Tetragonal Sr2ZrTiN4 from first principles

This crystal was derived from Ba2ZrTiN4 (P4mm) by replacing Ba by Sr.

r2SCAN: meta-GGA DFT (our DFT code), gave the structure
HSE06: hybrid DFT (VASP), at the r2SCAN geometry
PBEsol: plane-wave DFT (our DFT code), relaxed for itself
SevenNet-l3i5: machine-learned potential, relaxed for itself

Computing times, on virtual CPUs of a shared AMD EPYC server
Method | k-points | One run
r2SCAN (our DFT code) | 6×6×3 | 25 s on 1 CPU
PBEsol (our DFT code) | 6×6×3 | 16 s on 1 CPU
r2SCAN+SOC (our DFT code) | 6×6×3 | 50 s on 1 CPU
TASK (VASP) | 6×6×3 | not given
HSE03 (VASP) | 3×3×2 | not given
HSE06 (VASP) | 3×3×2 | not given
SevenNet-l3i5 | n/a | under 1 s on 1 CPU
PBEsol+DMFT (w2dynamics) | 10×10×4 | not given
One run is the wall time to compute the 8-atom cell from scratch, at fixed geometry with those k-points, plus any analysis of its bands, orbitals and charges, which differs between methods. DMFT's k-points and times are for primitive cells, which can have fewer atoms, and one run covers its bands and all the iterations of its loop.

The crystal is tetragonal (P4mm). Its primitive cell in extended XYZ format, in Å:
8
Lattice="-3.9577 0 0 0 -3.9577 0 0 0 8.0281" pbc="T T T"
N 0 0 2.705
N -1.979 -1.979 8.01
N -1.979 0 5.583
N 0 -1.979 5.583
Ti -1.979 -1.979 6.195
Zr 0 0 4.725
Sr 0 0 0.062
Sr -1.979 -1.979 2.496

Sr has 5 N at 2.51 to 2.81 Å; Zr has 5 N at 2.02 to 2.16 Å; Ti has 5 N at 1.82 to 2.07 Å.

Band gap (eV): r2SCAN gives 1.28, HSE06 gives 2.03, PBEsol gives 0.82
Formation energy (eV/atom): r2SCAN gives −1.584, PBEsol gives −1.460, SevenNet-l3i5 gives −1.365
Volume per atom (Å³): r2SCAN gives 15.72, PBEsol gives 15.39, SevenNet-l3i5 gives 16.04
Bulk modulus (GPa): PBEsol gives 122, SevenNet-l3i5 gives 110
Harmonic-mean hole mass (m_e): r2SCAN gives 0.57, PBEsol gives 0.48
Shear modulus (GPa): PBEsol gives 50, SevenNet-l3i5 gives 37
Highest TO phonon at Γ (cm⁻¹): r2SCAN gives 808, PBEsol gives 795, SevenNet-l3i5 gives 771

In r2SCAN the gap is direct; the valence edge is mainly N p; the conduction edge is mainly Ti d and Zr d. Dynamical mean-field theory (PBEsol+DMFT in w2dynamics; U = 4.6 eV and J = 0.57 eV on Ti d; a static U of 6 eV on N p) describes the paramagnet at 600 K. Such results depend on U and J, and a gap is typically 0.6 eV off. The paramagnet is an insulator, whose states are 2% Ti d just below the gap and 55% just above. It has a gap of about 1.7 eV and no large unscreened d moment.

At 0 K, r2SCAN finds no imaginary vibration at the zone centre.